Zn6SSe2Te3 (P3m1)

Zn6SSe2Te3 was derived from Cd6SSe2Te3 (P3m1; itself made from Cd2SeTe by substitution) by replacing Cd by Zn.

Method
PBEsol: plane-wave DFT (GPAW), gave the structure
PBE0: hybrid DFT (VASP), at the PBEsol geometry
PET-OMat-S: machine-learned potential, relaxed for itself

Computing times, on virtual CPUs of a shared server
Method | k-points | One run
PBEsol (GPAW) | 7×7×1 | 6.3 min on 2 CPUs
PBE0 (VASP) | 4×4×1 | not given
PET-OMat-S | n/a | under 1 s on 1 CPU
One run is the wall time to compute the 12-atom cell from scratch, at fixed geometry with those k-points, plus any analysis of its bands, orbitals and charges, which differs between methods.

Spin-orbit coupling is left out of the properties listed below, though the crystal holds Te. The formation energy's elemental references include the S8 molecule.

Structure
The crystal is trigonal (P3m1). Its primitive cell in POSCAR format:
Zn6SSe2Te3
1.0
4.1082 0 0
-2.0541 -3.5578 0
0 0 -20.1098
S Se Zn Te
1 2 6 3
Direct
0.3333 0.6667 0.7925
0 0 0.1233
0.6667 0.3333 0.4606
0 0 0.0024
0 0 0.4979
0.3333 0.6667 0.6774
0.3333 0.6667 0.1606
0.6667 0.3333 0.3397
0.6667 0.3333 0.8233
0 0 0.628
0.3333 0.6667 0.2907
0.6667 0.3333 0.9536

Properties
Property | Method and value
Band gap (eV) | PBEsol gives 0.44, PBE0 gives 2.16
Formation energy (eV/atom) | PBEsol gives −0.516, PET-OMat-S gives −0.567
Volume per atom (Å³) | PBEsol gives 24.49, PET-OMat-S gives 25.99
Bulk modulus (GPa) | PET-OMat-S gives 49

In PBEsol the gap is direct; the valence edge is mainly Te p. Local-orbital rev-vdW-DF2 in the program CP2K has no result, as its relaxation didn't settle in 14 steps.

Stability
At 0 K, PET-OMat-S finds no imaginary vibration in a supercell of 48 atoms.